Crystal record: NbNiCuAl (P4mm)

This crystal was derived from TiNiCuAl (P4mm; itself made from NiAl by substitution) by replacing Ti by Nb.

VASP relaxed the cell in PBE, with PBE PAW potentials (Al, Ni, Cu, Nb_sv), a 500 eV cutoff, Gaussian smearing of 0.1 eV. A copy was also relaxed with the machine-learned potential PET-OMat-S.

Computing times, on virtual CPUs of a shared server
Method | k-points | One run
PBE (VASP) | 13×13×6 | 1.7 min on 1 CPU
LAK (VASP) | 13×13×6 | 5.3 min on 2 CPUs
PET-OMat-S | n/a | under 1 s on 1 CPU
One run is the wall time to compute the 4-atom cell from scratch, at fixed geometry with those k-points, plus any analysis of its bands, orbitals and charges, which differs between methods.

The properties listed below are for a state with no moment on Ni. The plasma energy is the unscreened one, from the bands' slopes on the Fermi surface, which was sampled on a fine grid of its own, and not on the k-mesh. It is not the plasmon's energy, which is shifted by transitions between bands. Among metals that have been measured, Drude fits to optical data mostly come within 10% of such values for simple and noble metals. They are up to about 40% lower for transition metals and their compounds, and lower still for strongly correlated ones. The mean over directions is a root mean square. The product ρλ of resistivity and mean free path follows from the Fermi surface alone, which was sampled on a fine grid of its own, and not on the k-mesh. It assumes one mean free path λ for all electrons, and gives neither ρ nor λ by itself. The smaller it is, the less resistivity a thin film's or wire's surfaces add. As a guide to real films it is rough: among metals that have been measured, fits to resistivity against thickness match it for some, and are larger for most, at times tenfold. The mean over directions is a harmonic one, and can be far from the value in any one direction: here the values in the basal plane and along c differ by a factor of up to 1.8.

Property | Method and value
Formation energy (eV/atom) | PBE gives −0.278, PET-OMat-S gives −0.282
Volume per atom (Å³) | PBE gives 13.67, PET-OMat-S gives 13.61
Drude plasma energy (mean over directions), in eV | PBE gives 6.17
Resistivity times mean free path, ρλ (mean over directions), in 10⁻¹⁶ Ω m² | PBE gives 6.88

It has no band gap in PBE, and the states at the Fermi level are mainly Nb d and Ni d.

At 0 K, PBE finds no imaginary vibration at the zone centre.

The crystal is tetragonal (P4mm). Its primitive cell in JSON:
{"lattice_angstrom": [[2.8226, 0.0, 0.0], [0.0, 2.8226, 0.0], [0.0, 0.0, 6.8619]], "species": ["Al", "Nb", "Ni", "Cu"], "fractional": [[0.5, 0.5, 0.2611], [0.5, 0.5, 0.7414], [0.0, 0.0, 0.471], [0.0, 0.0, 0.0265]]}